La2Co2PbGe3Si2 (Iba2)

This crystal was modelled from LaPdGe2Si (I4mm) by replacing Pd by Co, then replacing 25% of the Ge by Pb in an ordered pattern, then rearranging the Pb and Ge atoms into a pattern of space group Iba2.

Method
Structure relaxed by r2SCAN in our DFT code. Also run on that structure: the hybrid HSE06 (our DFT code). Relaxed separately: PBEsol (our DFT code).

Computing times, on virtual CPUs of a shared AMD EPYC server
Method | k-points | One run
r2SCAN (our DFT code) | 6×4×4 | 3.3 min on 2 CPUs
r2SCAN (VASP) | 6×4×4 | not given
PBEsol (our DFT code) | 6×4×4 | 2.1 min on 2 CPUs
r2SCAN (our DFT code, second run) | 6×4×4 | 2.2 min on 2 CPUs
HSE06 (our DFT code) | 6×4×4 | 3 min on 12 CPUs
One run is the wall time to compute the 20-atom cell from scratch, at fixed geometry with those k-points, plus any analysis of its bands, orbitals and charges, which differs between methods.

The properties listed below are for a state with no moment on Co. HSE06 tends to make a metal's bands too wide and its moments too large, so a GGA is often nearer to measurement. The density of states is a broadened average over interpolated bands, and can be 20% or more from the value at the Fermi level itself. The k-mesh alone can make changes of about 3% in the density of states, so its trend here is hardly resolved.

Structure
data_La2Co2PbGe3Si2
_symmetry_space_group_name_H-M 'Iba2'
_symmetry_Int_Tables_number 45
_cell_length_a 6.244
_cell_length_b 12.442
_cell_length_c 9.913
_cell_angle_alpha 90
_cell_angle_beta 90
_cell_angle_gamma 90
loop_
_atom_site_label
_atom_site_fract_x
_atom_site_fract_y
_atom_site_fract_z
Si1 0.2449 0.1268 0.1701
Pb1 0 0.5 0.4883
Ge1 0 0 0.494
Ge2 0.4764 0.2535 0.494
Co1 0.226 0.133 0.3913
La1 0.2576 0.3708 0.2325

Properties
Property | r2SCAN | HSE06 | PBEsol
Formation energy (eV/atom) | −0.474 | n/a | −0.573
Volume per atom (Å³) | 19.25 | n/a | 18.74
Density of states within 0.4 eV of E_F (states/eV per atom) | 0.36 | 0.28 | 0.38

It has no band gap in r2SCAN. It has none in HSE06 either.

Stability
At 0 K, the machine-learned potential MACE-MPA-0 finds no imaginary vibration in a supercell of 40 atoms. In r2SCAN another ordering, of space group Ima2, lies 2 meV/atom lower.